Crystal record: TiMoN (I41md)

TiMoN was derived from TiMoN (Imma; itself made from Mo2N by substitution) by rearranging the Ti and Mo atoms into a pattern of space group I41md.

Method
We optimised the atoms and lattice with plane-wave PBEsol, keeping the symmetry. For comparison we relaxed it with the machine-learned potential PET-OMat-S and r2SCAN+D3(BJ).

Computing times, on virtual CPUs of a shared Intel Xeon (Granite Rapids) server
Method | k-points | One run
PBEsol | 12×12×12 | 94 s on 1 CPU
r2SCAN+D3(BJ) | 12×12×12 | 2.4 min on 1 CPU
PET-OMat-S | n/a | under 1 s on 1 CPU
One run is the wall time to compute the 6-atom cell from scratch, at fixed geometry with those k-points, plus any analysis of its bands, orbitals and charges, which differs between methods.

The density of states is a broadened average over interpolated bands, and can be 20% or more from the value at the Fermi level itself.

Properties
Property | PBEsol | PET-OMat-S | r2SCAN+D3(BJ)
Formation energy (eV/atom) | −0.958 | −0.857 | −0.956
Volume per atom (Å³) | 11.82 | 12.37 | 11.79
Bulk modulus (GPa) | 196 | 203 | n/a
Density of states at E_F (states/eV per atom) | 0.82 | n/a | 0.64
Shear modulus (GPa) | 90 | 75 | n/a
Highest phonon at Γ (cm⁻¹) | 638 | 612 | n/a

It has no band gap in PBEsol, and the states at the Fermi level are mainly Ti d and Mo d.

Stability
At 0 K, PBEsol finds no imaginary vibration at the zone centre.

Structure
The crystal is tetragonal (I41md). Its primitive cell in POSCAR format:
TiMoN
1.0
-2.0937 2.0937 4.0431
2.0937 -2.0937 4.0431
2.0937 2.0937 -4.0431
N Ti Mo
2 2 2
Direct
0.6231 0.3731 0.25
0.3731 0.6231 0.75
0.3724 0.1224 0.25
0.1224 0.3724 0.75
0.6271 0.8771 0.75
0.8771 0.6271 0.25